TaMo7N8 (P3m1)

This crystal was derived from WMo7N8 (P3m1; itself made from MoN by substitution) by replacing W by Ta.

VASP relaxed the cell in PBE, with PBE PAW potentials (N, Mo_sv, Ta_pv), a 520 eV cutoff, Gaussian smearing of 0.1 eV. A copy was also relaxed with the machine-learned potential MACE-MPA-0.

Computing times, on virtual CPUs of a shared server
Method | k-points | One run
PBE (VASP) | 6×6×5 | 2.3 min on 4 CPUs
LAK (VASP) | 6×6×5 | 4.5 min on 6 CPUs
MACE-MPA-0 | n/a | under 1 s on 1 CPU
One run is the wall time to compute the 16-atom cell from scratch, at fixed geometry with those k-points, plus any analysis of its bands, orbitals and charges, which differs between methods.

The density of states is a broadened average over interpolated bands, and can be 20% or more from the value at the Fermi level itself.

The crystal is trigonal (P3m1). Its primitive cell in fractional coordinates:
a, b, c = 5.761, 5.761, 5.694 Å; α, β, γ = 90°, 90°, 120°
N 0.8339 0.1661 0.747
N 0.6664 0.8332 0.2459
N 0.1668 0.3336 0.2459
N 0.8339 0.6678 0.747
N 0.3322 0.1661 0.747
N 0.1668 0.8332 0.2459
N 0.6667 0.3333 0.2221
N 0.3333 0.6667 0.7237
Mo 0.5092 0.4908 0.4919
Mo 0.0209 0.5104 0.9922
Mo 0.4896 0.9791 0.9922
Mo 0.5092 0.0184 0.4919
Mo 0.9816 0.4908 0.4919
Mo 0.4896 0.5104 0.9922
Mo 0 0 0.9882
Ta 0 0 0.4889

Method | Formation energy (eV/atom) | Volume per atom (Å³) | Bulk modulus (GPa) | Density of states within 0.4 eV of E_F (states/eV per atom)
PBE | −0.498 | 10.23 | n/a | 0.44
MACE-MPA-0 | −0.454 | 10.13 | 371 | n/a

It has no band gap in PBE, and the states at the Fermi level are mainly Mo d.

At 0 K, MACE-MPA-0 finds no imaginary vibration at the zone centre.